Relaxed structures: PbSe

Biaxial strain was applied to PbSe in the (110) plane. Positive strain is tensile. The atoms and the rest of the lattice relaxed, so that the only stress is the imposed one.

PbSe (Fm-3m), -0.8% biaxial strain in the (110) plane, relaxed in PBEsol (Quantum ESPRESSO):
{"group": "Immm", "cell": {"a": 4.278, "b": 4.338, "c": 6.05}, "sites": [["Pb", "2a", 0, 0, 0], ["Se", "2c", 0, 0, 0.5]]}

PbSe (Fm-3m), -0.8% biaxial strain in the (110) plane, relaxed in LDA (CP2K):
{"group": "Immm", "cell": {"a": 4.211, "b": 4.273, "c": 5.955}, "sites": [["Pb", "2a", 0, 0, 0], ["Se", "2c", 0, 0, 0.5]]}

PbSe (Fm-3m), +0.8% biaxial strain in the (110) plane, relaxed in PBEsol (Quantum ESPRESSO):
{"group": "Immm", "cell": {"a": 4.287, "b": 4.347, "c": 6.148}, "sites": [["Pb", "2a", 0, 0, 0], ["Se", "2c", 0, 0, 0.5]]}

PbSe (Fm-3m), +0.8% biaxial strain in the (110) plane, relaxed in LDA (CP2K):
{"group": "Immm", "cell": {"a": 4.215, "b": 4.279, "c": 6.051}, "sites": [["Pb", "2a", 0, 0, 0], ["Se", "2c", 0, 0, 0.5]]}

PbSe (Fm-3m), +1.6% biaxial strain in the (110) plane, relaxed in PBEsol (Quantum ESPRESSO):
{"group": "Immm", "cell": {"a": 4.262, "b": 4.382, "c": 6.197}, "sites": [["Pb", "2a", 0, 0, 0], ["Se", "2c", 0, 0, 0.5]]}

PbSe (Fm-3m), +1.6% biaxial strain in the (110) plane, relaxed in LDA (CP2K):
{"group": "Immm", "cell": {"a": 4.191, "b": 4.313, "c": 6.099}, "sites": [["Pb", "2a", 0, 0, 0], ["Se", "2c", 0, 0, 0.5]]}

PbSe (Fm-3m), +1.6% biaxial strain in the (110) plane, other dimensions held, relaxed in PBEsol (Quantum ESPRESSO):
{"group": "Immm", "cell": {"a": 4.313, "b": 4.382, "c": 6.197}, "sites": [["Pb", "2a", 0, 0, 0], ["Se", "2c", 0, 0, 0.5]]}

PbSe (Fm-3m), +1.6% biaxial strain in the (110) plane, other dimensions held, relaxed in LDA (CP2K):
{"group": "Immm", "cell": {"a": 4.245, "b": 4.313, "c": 6.099}, "sites": [["Pb", "2a", 0, 0, 0], ["Se", "2c", 0, 0, 0.5]]}
